Relaxed structures: LiSbTe2

One point defect at a time was put into strained LiSbTe2: Li vacancy; Li-on-Sb antisite; Sb-on-Te antisite. The perfect cell has 28 atoms. Its lattice was held, and the atoms relaxed.

LiSbTe2 (R-3m), under -1% of biaxial strain in the (0001) plane (on the ordered crystal's own axes), relaxed in PBE (VASP):
{"group": "R-3m", "cell": {"a": 4.298, "c": 21.313}, "sites": [["Li", "3b", 0, 0, 0.5], ["Sb", "3a", 0, 0, 0], ["Te", "6c", 0, 0, 0.2473]]}

A neutral Li vacancy in LiSbTe2 (R-3m), under -1% of biaxial strain in the (0001) plane (on the ordered crystal's own axes), 28-atom cell, relaxed in PBE (VASP):
{"group": "R-3", "cell": {"a": 11.371, "c": 21.313}, "sites": [["Li", "18f", 0.0524, 0.8099, 0.6669], ["Sb", "3b", 0, 0, 0.5], ["Sb", "18f", 0.0405, 0.8018, 0.1689], ["Te", "6c", 0, 0, 0.2528], ["Te", "18f", 0.0491, 0.811, 0.4139], ["Te", "18f", 0.051, 0.8089, 0.9195]]}

A neutral Li-on-Sb antisite in LiSbTe2 (R-3m), under -1% of biaxial strain in the (0001) plane (on the ordered crystal's own axes), 28-atom cell, relaxed in PBE (VASP):
{"group": "R-3", "cell": {"a": 11.371, "c": 21.313}, "sites": [["Li", "3a", 0, 0, 0], ["Li", "3b", 0, 0, 0.5], ["Li", "18f", 0.0298, 0.789, 0.173], ["Sb", "18f", 0.0548, 0.8102, 0.6677], ["Te", "6c", 0, 0, 0.2447], ["Te", "18f", 0.0415, 0.8032, 0.4206], ["Te", "18f", 0.0466, 0.8122, 0.918]]}

A neutral Sb-on-Te antisite in LiSbTe2 (R-3m), under -1% of biaxial strain in the (0001) plane (on the ordered crystal's own axes), 28-atom cell, relaxed in PBE (VASP):
{"group": "R3", "cell": {"a": 11.371, "c": 21.313}, "sites": [["Li", "3a", 0, 0, 0.499], ["Li", "9b", 0.0494, 0.8004, 0.1624], ["Li", "9b", 0.1402, 0.4241, 0.5002], ["Sb", "3a", 0, 0, 0.0037], ["Sb", "3a", 0, 0, 0.247], ["Sb", "9b", 0.051, 0.8101, 0.6689], ["Sb", "9b", 0.1505, 0.4367, 0.9956], ["Te", "3a", 0, 0, 0.7537], ["Te", "9b", 0.0475, 0.8095, 0.9147], ["Te", "9b", 0.0503, 0.8128, 0.4193], ["Te", "9b", 0.1423, 0.4276, 0.2482], ["Te", "9b", 0.1521, 0.43, 0.7563]]}
